Relaxed structures: Ag2O

Films of Ag2O with (111) faces were cut to different thicknesses. Each has the bulk's composition, and bare surfaces. The in-plane lattice was held at the bulk's, and all atoms relaxed.

Ag2O (Pn-3m), relaxed in PBE+D3(BJ) (SIESTA):
{"group": "Pn-3m", "origin": 2, "cell": {"a": 4.777}, "sites": [["Ag", "4c", 0, 0, 0.5], ["O", "2a", 0.25, 0.25, 0.25]]}

The (111) surface of Ag2O (Pn-3m), 5.6 Å film, relaxed in r2SCAN (VASP):
12
Lattice="6.7237 0 0 -3.3619 5.8229 0 0 0 17.1662" pbc="T T F"
O 3.362 1.941 6.497
Ag 0 3.882 7.178
Ag 1.728 0.997 7.256
Ag 4.996 0.997 7.256
Ag 3.362 3.828 7.256
O 0 0 7.821
O 0 3.882 9.346
Ag 3.362 0.054 9.91
Ag 1.728 2.884 9.91
Ag 4.996 2.884 9.91
Ag 0 0 9.988
O 3.362 1.941 10.669

The (111) surface of Ag2O (Pn-3m), 5.6 Å film, relaxed in PBE+D3(BJ) (SIESTA):
12
Lattice="6.7551 0 0 -3.3776 5.8501 0 0 0 17.1662" pbc="T T F"
O 3.378 1.95 6.415
Ag 0 3.9 7.121
Ag 1.753 1.012 7.292
Ag 5.003 1.012 7.292
Ag 3.378 3.826 7.292
O 0 0 7.867
O 0 3.9 9.299
Ag 3.378 0.074 9.874
Ag 1.753 2.888 9.874
Ag 5.003 2.888 9.874
Ag 0 0 10.046
O 3.378 1.95 10.751

The (111) surface of Ag2O (Pn-3m), 8.3 Å film, relaxed in r2SCAN (VASP):
18
Lattice="6.7237 0 0 -3.3619 5.8229 0 0 0 19.9437" pbc="T T F"
O 3.362 1.941 6.587
Ag 0 3.882 7.101
Ag 1.736 1.002 7.364
Ag 4.988 1.002 7.364
Ag 3.362 3.819 7.364
O 0 0 7.893
O 0 3.882 9.239
Ag 0 0 9.972
Ag 3.362 0 9.972
Ag -1.681 2.911 9.972
Ag 1.681 2.911 9.972
O 3.362 1.941 10.705
O 0 0 12.051
Ag 0 2.004 12.58
Ag -1.626 4.821 12.58
Ag 1.626 4.821 12.58
Ag 3.362 1.941 12.842
O 0 3.882 13.357

The (111) surface of Ag2O (Pn-3m), 8.3 Å film, relaxed in PBE+D3(BJ) (SIESTA):
18
Lattice="6.7551 0 0 -3.3776 5.8501 0 0 0 19.9437" pbc="T T F"
O 3.378 1.95 6.5
Ag 0 3.9 7.049
Ag 1.77 1.022 7.407
Ag 4.985 1.022 7.407
Ag 3.378 3.806 7.407
O 0 0 7.884
O 0 3.9 9.197
Ag 0 0 9.972
Ag 3.378 0 9.972
Ag -1.689 2.925 9.972
Ag 1.689 2.925 9.972
O 3.378 1.95 10.747
O 0 0 12.059
Ag 0 2.044 12.537
Ag -1.607 4.828 12.537
Ag 1.607 4.828 12.537
Ag 3.378 1.95 12.895
O 0 3.9 13.444

The (111) surface of Ag2O (Pn-3m), 11.1 Å film, relaxed in r2SCAN (VASP):
24
Lattice="6.7237 0 0 -3.3619 5.8229 0 0 0 22.7212" pbc="T T F"
O 3.362 1.941 6.581
Ag 0 3.882 7.149
Ag 1.737 1.003 7.352
Ag 4.986 1.003 7.352
Ag 3.362 3.817 7.352
O 0 0 7.861
O 0 3.882 9.292
Ag 0 0 9.934
Ag -1.67 2.918 10.04
Ag 1.67 2.918 10.04
Ag 0 5.811 10.04
O 3.362 1.941 10.728
O 0 0 11.993
Ag 0 1.953 12.682
Ag -1.67 4.846 12.682
Ag 1.67 4.846 12.682
Ag 3.362 1.941 12.788
O 0 3.882 13.429
O 3.362 1.941 14.861
Ag 1.625 0.938 15.369
Ag 5.099 0.938 15.369
Ag 3.362 3.947 15.369
Ag 0 3.882 15.573
O 0 0 16.141

The (111) surface of Ag2O (Pn-3m), 11.1 Å film, relaxed in PBE+D3(BJ) (SIESTA):
24
Lattice="6.7551 0 0 -3.3776 5.8501 0 0 0 22.7212" pbc="T T F"
O 3.378 1.95 6.51
Ag 0 3.9 7.087
Ag 1.775 1.025 7.419
Ag 4.98 1.025 7.419
Ag 3.378 3.801 7.419
O 0 0 7.862
O 0 3.9 9.241
Ag 0 0 9.944
Ag -1.668 2.937 10.037
Ag 1.668 2.937 10.037
Ag 0 5.826 10.037
O 3.378 1.95 10.712
O 0 0 12.009
Ag 0 1.974 12.684
Ag -1.668 4.863 12.684
Ag 1.668 4.863 12.684
Ag 3.378 1.95 12.777
O 0 3.9 13.48
O 3.378 1.95 14.859
Ag 1.603 0.925 15.302
Ag 5.152 0.925 15.302
Ag 3.378 3.999 15.302
Ag 0 3.9 15.635
O 0 0 16.211
